Relaxed structures: Ca3SiO

In Ca3SiO, a fraction x of the Si atoms was replaced by Ge. Every composition used one cell of 20 atoms with 4 of these sites, and the atoms and the lattice relaxed.

Ca6SiGeO2 (Imm2), relaxed in PBEsol (VASP):
{"group": "Imm2", "cell": {"a": 6.598, "b": 9.342, "c": 6.628}, "sites": [["Ca", "2a", 0, 0, 0.5428], ["Ca", "2b", 0, 0.5, 0.4573], ["Ca", "8e", 0.25, 0.2281, 0.25], ["Ge", "2a", 0, 0, 0.0014], ["O", "4d", 0, 0.25, 0.5], ["Si", "2b", 0, 0.5, 0.9987]]}

Ca3GeO (Imma), relaxed in PBEsol (VASP):
{"group": "Imma", "cell": {"a": 6.605, "b": 9.351, "c": 6.637}, "sites": [["Ca", "4e", 0, 0.25, 0.5442], ["Ca", "8g", 0.25, 0.0227, 0.25], ["Ge", "4e", 0, 0.25, 0.0016], ["O", "4b", 0, 0, 0.5]]}
